TiNb2Al9 (P-3m1)

TiNb2Al9 was derived from TiAl3 (Pm-3m) by replacing 66.7% of the Ti by Nb in an ordered pattern.

Method
VASP relaxed the cell in r2SCAN, with PBE PAW potentials (Al, Ti_sv, Nb_sv), a 450 eV cutoff, Gaussian smearing of 0.1 eV. A copy was also relaxed with PBEsol (VASP).

Computing times, on virtual CPUs of a shared Intel Xeon server
Method | k-points | One run
r2SCAN (VASP) | 7×7×5 | 3.9 min on 1 CPU
PBEsol (VASP) | 7×7×5 | 2.2 min on 1 CPU
HSE06 (VASP) | 8×8×6 | 52 min on 16 CPUs
One run is the wall time to compute the 12-atom cell from scratch, at fixed geometry with those k-points, plus any analysis of its bands, orbitals and charges, which differs between methods. HSE06 (VASP) takes its exact exchange from every second k-point along each axis.

The thermal expansion is from quasi-harmonic theory to first order, for the perfect crystal. Against 74 measured crystals, r2SCAN's mean coefficient was typically 10% off, and one time in ten 30% or more. PBEsol's was no worse, at 9% and 21%. The phonons were computed in supercells, with k-meshes of their own and a smearing of 0.3 eV. The learned potential's expansion is only a rough guide: typically 10% off PBEsol's, and at times a third or more. A metal's electrons add a small part, which the learned potential leaves out. The heat capacity is that of harmonic phonons and any free electrons at the static lattice, with the work of expansion. Against 65 measured crystals, the heat capacity in r2SCAN or PBEsol was typically 1.5% off, and one time in ten 5% or more.

Structure
Trigonal, P-3m1 (No. 164), with a = 5.611 Å, c = 6.859 Å
Al 6i (0.1655, 0.3309, 0.330), 3e (0, 1/2, 0)
Nb 2d (2/3, 1/3, 0.341)
Ti 1a (0, 0, 0)

Stability
At 0 K, r2SCAN finds no imaginary vibration at the zone centre.

Properties
Property | r2SCAN | PBEsol
Formation energy (eV/atom) | −0.354 | −0.308
Volume per atom (Å³) | 15.58 | 15.53
Mean linear thermal expansion coefficient at 300 K (10⁻⁶/K) | 10.4 | 11.5
Heat capacity at constant pressure at 300 K (J/(K·mol of atoms)) | 22.7 | 22.9

It has no band gap in r2SCAN, and the states at the Fermi level are mainly Nb d and Ti d. It has none in HSE06 either. The machine-learned potential PET-OMAD-S disagrees on the mean linear thermal expansion coefficient at 300 K, giving 15.7 × 10⁻⁶/K.